Relaxed structures: NbP

Films of NbP with (11-20) faces were cut to different thicknesses. Each has the bulk's composition, and bare surfaces. The in-plane lattice was held at the bulk's, and all atoms relaxed.

The (11-20) surface of NbP (P-6m2), 6.7 Å film, relaxed in PBE (Quantum ESPRESSO):
8
Lattice="3.3383 0 0 0 5.7667 0 0 0 17.992" pbc="T T F"
P 0 0.912 6.495
Nb 1.669 4.893 6.7
Nb 1.669 1.903 8.146
P 0 3.825 8.185
P 0 0.942 9.807
Nb 1.669 4.786 9.846
Nb 1.669 2.01 11.292
P 0 3.796 11.497

The (11-20) surface of NbP (P-6m2), 8.3 Å film, relaxed in PBE (Quantum ESPRESSO):
10
Lattice="3.3383 0 0 0 5.7667 0 0 0 19.656" pbc="T T F"
P 0 0.91 6.509
Nb 1.669 4.89 6.682
Nb 1.669 1.901 8.162
P 0 3.823 8.183
P 0 0.969 9.828
Nb 1.669 4.816 9.828
Nb 1.669 1.901 11.494
P 0 3.823 11.473
Nb 1.669 4.89 12.974
P 0 0.91 13.147

The (11-20) surface of NbP (P-6m2), 10.0 Å film, relaxed in PBE (Quantum ESPRESSO):
12
Lattice="3.3383 0 0 0 5.7667 0 0 0 21.32" pbc="T T F"
P 0 0.909 6.504
Nb 1.669 4.888 6.675
Nb 1.669 1.897 8.153
P 0 3.821 8.184
P 0 0.968 9.832
Nb 1.669 4.817 9.835
Nb 1.669 1.933 11.485
P 0 3.851 11.488
P 0 0.937 13.136
Nb 1.669 4.781 13.167
Nb 1.669 2.005 14.645
P 0 3.793 14.816

The (11-20) surface of NbP (P-6m2), 11.6 Å film, relaxed in PBE (Quantum ESPRESSO):
14
Lattice="3.3383 0 0 0 5.7667 0 0 0 22.9841" pbc="T T F"
P 0 0.904 6.501
Nb 1.669 4.881 6.671
Nb 1.669 1.895 8.149
P 0 3.819 8.184
P 0 0.969 9.838
Nb 1.669 4.817 9.824
Nb 1.669 1.94 11.492
P 0 3.858 11.492
P 0 0.969 13.146
Nb 1.669 4.817 13.16
Nb 1.669 1.895 14.835
P 0 3.819 14.8
Nb 1.669 4.881 16.313
P 0 0.904 16.483
